Relaxed structures: FePt

Shear strain was applied to FePt between [100] and [010]. The strain is the decrease of the right angle between them, in hundredths of a radian. Only the atoms relaxed in the strained cells.

FePt (Imm2), +1.8% shear strain between [100] and [010], spin-polarized, relaxed in PBEsol (VASP):
{"group": "C2", "cell": {"a": 5.292, "b": 15.076, "c": 3.773, "beta": 134.44}, "sites": [["Fe", "2a", 0, 0.0015, 0], ["Fe", "2b", 0, 0.124, 0.5], ["Fe", "2b", 0, 0.3788, 0.5], ["Fe", "2b", 0, 0.6226, 0.5], ["Pt", "2a", 0, 0.2463, 0], ["Pt", "2a", 0, 0.504, 0], ["Pt", "2a", 0, 0.7442, 0], ["Pt", "2b", 0, 0.8785, 0.5]]}

FePt (Imm2), +3.6% shear strain between [100] and [010], spin-polarized, relaxed in PBEsol (VASP):
{"group": "C2", "cell": {"a": 5.244, "b": 15.076, "c": 3.774, "beta": 133.92}, "sites": [["Fe", "2a", 0, 0.0015, 0], ["Fe", "2b", 0, 0.124, 0.5], ["Fe", "2b", 0, 0.3787, 0.5], ["Fe", "2b", 0, 0.6226, 0.5], ["Pt", "2a", 0, 0.2464, 0], ["Pt", "2a", 0, 0.5041, 0], ["Pt", "2a", 0, 0.7442, 0], ["Pt", "2b", 0, 0.8785, 0.5]]}

FePt (Imm2), +5.4% shear strain between [100] and [010], spin-polarized, relaxed in PBEsol (VASP):
{"group": "C2", "cell": {"a": 5.196, "b": 15.076, "c": 3.774, "beta": 133.41}, "sites": [["Fe", "2a", 0, 0.0016, 0], ["Fe", "2b", 0, 0.124, 0.5], ["Fe", "2b", 0, 0.3787, 0.5], ["Fe", "2b", 0, 0.6226, 0.5], ["Pt", "2a", 0, 0.2464, 0], ["Pt", "2a", 0, 0.5041, 0], ["Pt", "2a", 0, 0.7441, 0], ["Pt", "2b", 0, 0.8785, 0.5]]}
